Computed properties of Rb2NaTa3Se9 (P-3m1)

This crystal was derived from K2NaTa3O9 (P-3m1; itself made from KTaO3 by substitution) by replacing K by Rb, then replacing O by Se.

Method
The geometry is from r2SCAN (VASP, 520 eV cutoff) under symmetry constraints. Single-point runs followed with AM05 (VASP). Values from PBEsol (Quantum ESPRESSO) and the machine-learned potential SevenNet-0 follow a separate relaxation.

Computing times, on virtual CPUs of a shared Intel Xeon server
Method | k-points | One run
r2SCAN (VASP) | 6×6×4 | not given
r2SCAN (GPAW) | 6×6×4 | 8.3 min on 8 CPUs
PBEsol (Quantum ESPRESSO) | 6×6×4 | not given
AM05 (VASP) | 6×6×4 | not given
MS2 (VASP) | 6×6×4 | not given
TM (VASP) | 6×6×4 | not given
HSE06 (VASP) | 3×3×2 | not given
SevenNet-0 | n/a | under 1 s on 1 CPU
One run is the wall time to compute the 15-atom cell from scratch, at fixed geometry with those k-points, plus any analysis of its bands, orbitals and charges, which differs between methods.

A machine-learned potential finds that this structure, once disturbed, distorts and gains at least 111 meV per atom. The density of states is a broadened average over interpolated bands, and can be 20% or more from the value at the Fermi level itself.

Structure
The crystal is trigonal (P-3m1). Its primitive cell in extended XYZ format, in Å:
15
Lattice="-3.598 6.232 0 -3.598 -6.232 0 0 0 8.815" pbc="T T T"
Se -1.799 3.116 4.407
Se -5.408 -1.032 7.326
Se -3.598 0 4.407
Se -5.408 1.032 1.489
Se -1.799 -3.116 4.407
Se -3.598 4.167 1.489
Se -1.788 -1.032 7.326
Se -1.788 1.032 1.489
Se -3.598 -4.167 7.326
Na 0 0 4.407
Rb -3.598 -2.077 1.461
Rb -3.598 2.077 7.354
Ta -3.598 -2.077 5.873
Ta -3.598 2.077 2.942
Ta 0 0 0

Properties
Property | Method and value
Formation energy (eV/atom) | r2SCAN gives −0.875, PBEsol gives −0.718, SevenNet-0 gives −0.722
Volume per atom (Å³) | r2SCAN gives 26.35, PBEsol gives 25.71, SevenNet-0 gives 27.21
Density of states within 0.4 eV of E_F (states/eV per atom) | r2SCAN gives 0.34, PBEsol gives 0.38, AM05 gives 0.39

It has no band gap in r2SCAN, and the states at the Fermi level are mainly Se p and Ta d.

Stability
At 0 K, SevenNet-0 finds it unstable, with imaginary vibration at the zone centre (down to 96i cm⁻¹).